Relaxed structures: BaTiO3

In BaTiO3, a fraction x of the Ba atoms was replaced by Sr. Every composition used one cell of 10 atoms with 2 of these sites, and the atoms and the lattice relaxed.

BaSrTi2O6 (I4mm), relaxed in PBEsol (VASP):
{"group": "I4mm", "cell": {"a": 5.564, "c": 7.96}, "sites": [["Ba", "2a", 0, 0, 0.7893], ["O", "4b", 0, 0.5, 0.2798], ["O", "8c", 0.2489, 0.2489, 0.5314], ["Sr", "2a", 0, 0, 0.2946], ["Ti", "4b", 0, 0.5, 0.0455]]}
